Relaxed structures: WSSe

One point defect at a time was put into WSSe: W-on-Se antisite (site 2 of 4); S interstitial. The perfect cell has 36 atoms. Its lattice was held, and the atoms relaxed.

WSSe (P3m1), relaxed in rev-vdW-DF2 (VASP):
{"group": "P3m1", "cell": {"a": 3.234, "c": 25.5}, "sites": [["S", "1b", "1/3", "2/3", 0.0653], ["S", "1b", "1/3", "2/3", 0.1873], ["S", "1c", "2/3", "1/3", 0.3065], ["S", "1c", "2/3", "1/3", 0.8152], ["Se", "1b", "1/3", "2/3", 0.5592], ["Se", "1b", "1/3", "2/3", 0.6935], ["Se", "1c", "2/3", "1/3", 0.4345], ["Se", "1c", "2/3", "1/3", 0.9432], ["W", "1b", "1/3", "2/3", 0.367], ["W", "1b", "1/3", "2/3", 0.8757], ["W", "1c", "2/3", "1/3", 0.1263], ["W", "1c", "2/3", "1/3", 0.6263]]}

A neutral W-on-Se antisite (site 2 of 4) in WSSe (P3m1), 36-atom cell, spin-polarized, relaxed in rev-vdW-DF2 (VASP):
{"group": "P31m", "cell": {"a": 5.602, "c": 25.5}, "sites": [["S", "1a", 0, 0, 0.0635], ["S", "1a", 0, 0, 0.1857], ["S", "2b", "1/3", "2/3", 0.0635], ["S", "2b", "1/3", "2/3", 0.1856], ["S", "3c", 0, 0.6668, 0.307], ["S", "3c", 0, 0.6705, 0.8115], ["Se", "1a", 0, 0, 0.5598], ["Se", "2b", "1/3", "2/3", 0.5633], ["Se", "2b", "1/3", "2/3", 0.6982], ["Se", "3c", 0, 0.6655, 0.9402], ["Se", "3c", 0, 0.6663, 0.4352], ["W", "1a", 0, 0, 0.3676], ["W", "1a", 0, 0, 0.7026], ["W", "1a", 0, 0, 0.8729], ["W", "2b", "1/3", "2/3", 0.3675], ["W", "2b", "1/3", "2/3", 0.872], ["W", "3c", 0, 0.6669, 0.1245], ["W", "3c", 0, 0.6846, 0.6309]]}

A neutral S interstitial in WSSe (P3m1), 36-atom cell, relaxed in rev-vdW-DF2 (VASP):
37
Lattice="4.8515 -2.801 0 0 -5.602 0 0 0 -25.5001" pbc="T T T"
Se 3.235 -7.401 -24.247
Se 1.617 -4.599 -24.248
Se 0 -1.799 -24.247
W 1.617 -6.463 -22.538
W 0 -3.662 -22.536
W 3.234 -3.662 -22.536
S 3.233 -7.392 -21.005
S 1.617 -4.593 -21.004
S 0.001 -1.79 -21.005
Se 1.617 -6.32 -18.187
Se 4.848 -6.313 -18.243
Se 3.237 -3.512 -18.243
W 3.294 -7.277 -16.514
W 4.792 -4.476 -16.514
W 1.617 -4.383 -16.524
S 1.617 -6.314 -15.12
Se 0.008 -3.512 -14.76
Se 3.226 -3.512 -14.76
Se 1.617 -5.838 -12.935
Se 0.001 -2.137 -10.618
Se 3.234 -2.137 -10.618
Se 1.617 -4.923 -10.502
W 4.812 -6.783 -8.869
W 3.274 -3.982 -8.869
W 1.617 -1.238 -8.872
S 1.617 -4.929 -7.366
S 0.001 -2.131 -7.325
S 3.233 -2.131 -7.325
S 0.001 -3.847 -4.622
S 3.234 -3.847 -4.622
S 1.617 -1.044 -4.622
W 1.617 -4.776 -3.075
W 0 -1.975 -3.076
W 3.234 -1.975 -3.076
S 0 -3.838 -1.532
S 3.235 -3.838 -1.532
S 1.617 -1.037 -1.532
